Crystal record: Sc4CN3 (Pm-3m)

Sc4CN3 was modelled from NbN (Fm-3m) by replacing Nb by Sc, then replacing 25% of the N by C in an ordered pattern.

The DFT code relaxed the cell in PBE, with the DFT code's soft PAW datasets, plane waves to 420 eV, Gaussian smearing of 0.1 eV. A copy was also relaxed with the machine-learned potential MACE-MPA-0 and r2SCAN+D3(BJ).

Computing times, on virtual CPUs of a shared Intel Xeon (Granite Rapids) server
Method | k-points | One run
PBE | 8×8×8 | 14 s on 1 CPU
r2SCAN+D3(BJ) | 8×8×8 | 20 s on 1 CPU
MACE-MPA-0 | n/a | under 1 s on 1 CPU
One run is the wall time to compute the 8-atom cell from scratch, at fixed geometry with those k-points, plus any analysis of its bands, orbitals and charges, which differs between methods.

The density of states is a broadened average over interpolated bands, and can be 20% or more from the value at the Fermi level itself. The formation energy's elemental references include diamond-cubic C.

The crystal is cubic (Pm-3m). Its primitive cell in extended XYZ format, in Å:
8
Lattice="0 0 4.5531 0 -4.5531 0 4.5531 0 0" pbc="T T T"
C 0 0 0
N 2.277 -2.277 0
N 2.277 0 2.277
N 0 -2.277 2.277
Sc 2.277 -2.277 2.277
Sc 0 0 2.277
Sc 0 -2.277 0
Sc 2.277 0 0

Property | Method and value
Formation energy (eV/atom) | PBE gives −1.457, MACE-MPA-0 gives −1.490, r2SCAN+D3(BJ) gives −1.770
Volume per atom (Å³) | PBE gives 11.80, MACE-MPA-0 gives 11.99, r2SCAN+D3(BJ) gives 11.57
Bulk modulus (GPa) | PBE gives 186, MACE-MPA-0 gives 171, r2SCAN+D3(BJ) gives 203
Density of states within 0.4 eV of E_F (states/eV per atom) | PBE gives 0.25, r2SCAN+D3(BJ) gives 0.23
Shear modulus (GPa) | PBE gives 133, MACE-MPA-0 gives 131, r2SCAN+D3(BJ) gives 146

It has no band gap in PBE, and the states at the Fermi level are mainly C p, Sc d and N p.

At 0 K, PBE finds no imaginary vibration at the zone centre. Its PBE energy of mixing from ScN and ScC in the Fm-3m structure is +22 meV/atom.